Orthorhombic Pd3Au2CoSn2 from first principles

This crystal was built from Pd3Ag2CuSn2 (Pmm2; itself made from Ag3Sn by substitution) by replacing Ag by Au, then replacing Cu by Co.

The DFT code relaxed the cell in PBEsol, with the DFT code's soft PAW datasets, plane waves to 420 eV, Gaussian smearing of 0.1 eV. A copy was also relaxed with the machine-learned potential SevenNet-0.

Computing times, on virtual CPUs of a shared Intel Xeon (Granite Rapids) server
Method | k-points | One run
PBEsol | 9×7×8 | 3 min on 6 CPUs
SevenNet-0 | n/a | under 1 s on 1 CPU
One run is the wall time to compute the 8-atom cell from scratch, at fixed geometry with those k-points, plus any analysis of its bands, orbitals and charges, which differs between methods.

The density of states is a broadened average over interpolated bands, and can be 20% or more from the value at the Fermi level itself. Bulk Pd3Au2CoSn2 was computed with parallel spins. At its relaxed geometry under PBEsol, the lower of two antiparallel starts ends about 15 meV per magnetic atom lower, so the moment, gap and stability given are not the ground state's.

The crystal is orthorhombic, Pmm2 (No. 25), with a = 4.562 Å, b = 5.670 Å, c = 4.961 Å. Its sites are Co 1c (1/2, 0, 0.671); Pd 1b (0, 1/2, 0.331), 2h (1/2, 0.242, 0.169); Au 2g (0, 0.245, 0.833); Sn 1a (0, 0, 0.336), 1d (1/2, 1/2, 0.658).

Property | Method and value
Formation energy (eV/atom) | PBEsol gives −0.209, SevenNet-0 gives −0.214
Spin moment per atom (μB) | PBEsol gives 0.18
Volume per atom (Å³) | PBEsol gives 16.04, SevenNet-0 gives 16.92
Density of states at E_F (states/eV per atom) | PBEsol gives 0.69

It has no band gap in PBEsol, and the states at the Fermi level are mainly Co d and Pd d.

At 0 K, SevenNet-0 finds almost no stiffness against one strain.